Crystal record: LaYRhPd (Amm2)

LaYRhPd was built from LaYRhNi (Amm2) by replacing Ni by Pd.

Method
The geometry is from r2SCAN (our DFT code, 500 eV cutoff) under symmetry constraints. Values from PBEsol (our DFT code) follow a separate relaxation.

Computing times, on virtual CPUs of a shared Intel Xeon server
Method | k-points | One run
r2SCAN (our DFT code) | 9×11×11 | 3.1 min on 1 CPU
PBEsol (our DFT code) | 9×11×11 | 64 s on 1 CPU
r2SCAN+rVV10 (our DFT code) | 9×11×11 | 1.7 min on 1 CPU
OFR2 (VASP) | 9×11×11 | not given
HSE06 (our DFT code) | 7×9×9 | 90 s on 6 CPUs
HISS (our DFT code) | 7×9×9 | 1.8 min on 6 CPUs
One run is the wall time to compute the 4-atom cell from scratch, at fixed geometry with those k-points, plus any analysis of its bands, orbitals and charges, which differs between methods.

The plasma energy is the unscreened one, from the bands' slopes on the Fermi surface, which was sampled on a fine grid of its own, and not on the k-mesh. It is not the plasmon's energy, which is shifted by transitions between bands. Among metals that have been measured, Drude fits to optical data mostly come within 10% of such values for simple and noble metals. They are up to about 40% lower for transition metals and their compounds, and lower still for strongly correlated ones. The mean over directions is a root mean square. The product ρλ of resistivity and mean free path follows from the Fermi surface alone, which was sampled on a fine grid of its own, and not on the k-mesh. It assumes one mean free path λ for all electrons, and gives neither ρ nor λ by itself. The smaller it is, the less resistivity a thin film's or wire's surfaces add. As a guide to real films it is rough: among metals that have been measured, fits to resistivity against thickness match it for some, and are larger for most, at times tenfold. The mean over directions is a harmonic one.

Structure
The crystal is orthorhombic (Amm2). Its primitive cell in extended XYZ format, in Å:
4
Lattice="4.5324 0 0 0 1.9192 5.2934 0 -1.9192 5.2934" pbc="T T T"
Pd 2.266 0 4.647
Y 2.266 0 7.674
Rh 0 0 2.766
La 0 0 0.056

Stability
At 0 K, the machine-learned potential PET-OMat-S finds no imaginary vibration in a supercell of 32 atoms.

Properties
Property | r2SCAN | PBEsol
Formation energy (eV/atom) | −0.849 | −0.767
Volume per atom (Å³) | 23.02 | 22.17
Drude plasma energy (mean over directions), in eV | 4.00 | 4.03
Resistivity times mean free path, ρλ (mean over directions), in 10⁻¹⁶ Ω m² | 15.2 | 14.8

It has no band gap in r2SCAN. It has none in HSE06 or HISS either.